Crystal record: C6H8FNSe2 (P41)

C6H8FNSe2 was modelled from C6H8FNO2 (P41) by replacing O by Se.

How was it computed?
The geometry is from HSE06+D3 (VASP, 520 eV cutoff) under symmetry constraints. Values from r2SCAN+D3(BJ)-ATM (our DFT code) follow a separate relaxation.

Computing times, on virtual CPUs of a shared AMD EPYC server
Method | k-points | One run
HSE06+D3 (VASP) | 3×3×2 | not given
r2SCAN+D3(BJ) (our DFT code) | 3×3×2 | 2.5 min on 2 CPUs
r2SCAN+D3(BJ)-ATM (our DFT code) | 3×3×2 | 71 s on 2 CPUs
HSEsol (our DFT code) | 2×2×1 | 52 s on 2 CPUs
One run is the wall time to compute the 72-atom cell from scratch, at fixed geometry with those k-points, plus any analysis of its bands, orbitals and charges, which differs between methods. Semilocal runs correct the energies, forces and stresses of HSE06+D3 (VASP) for a coarse k-mesh, and a single run's time leaves them out.

An atom moved by 1.0 Å as the cell relaxed, so its bonds may not be those that it was built with. The formation energy's elemental references include diamond-cubic C. HSE06+D3 (VASP): In tests on layered crystals, this functional mostly had a layer's own lattice within 1%, but put the layers 2 to 3% too far apart. The HSE06+D3 k-mesh is coarse, which can put its gap about 0.05 eV off.

What does the calculation predict?
Property | HSE06+D3 | r2SCAN+D3(BJ)-ATM
Band gap (eV) | 3.91 | 3.02
Formation energy (eV/atom) | n/a | −0.095
Volume per atom (Å³) | 10.79 | 10.48

In HSE06+D3 the gap is direct. The machine-learned potential SevenNet-0+D3(BJ) has no result, as it relaxes the crystal to another structure.

What is known of its stability?
At 0 K, rVV10 in our DFT code finds no imaginary vibration at the zone centre.

Where are the atoms?
The crystal is tetragonal, P41 (No. 76), with a = 6.983 Å, c = 15.926 Å. Its sites are H 4a (0.186, 0.035, 0.6020), 4a (0.719, 0.205, 0.0057), 4a (0.681, 0.392, 0.2407), 4a (0.201, 0.226, 0.1065), 4a (0.068, 0.178, 0.4243), 4a (0.368, 0.277, 0.3811), 4a (0.264, 0.246, 0.2794), 4a (0.110, 0.478, 0.6479); C 4a (0.338, 0.040, 0.5882), 4a (0.608, 0.102, 0.0203), 4a (0.409, 0.172, 0.0119), 4a (0.251, 0.105, 0.0689), 4a (0.060, 0.294, 0.3787), 4a (0.255, 0.324, 0.3386); N 4a (0.037, 0.513, 0.7011); Se 4a (0.522, 0.018, 0.1911), 4a (0.305, 0.594, 0.3129); F 4a (0.092, 0.052, 0.0181).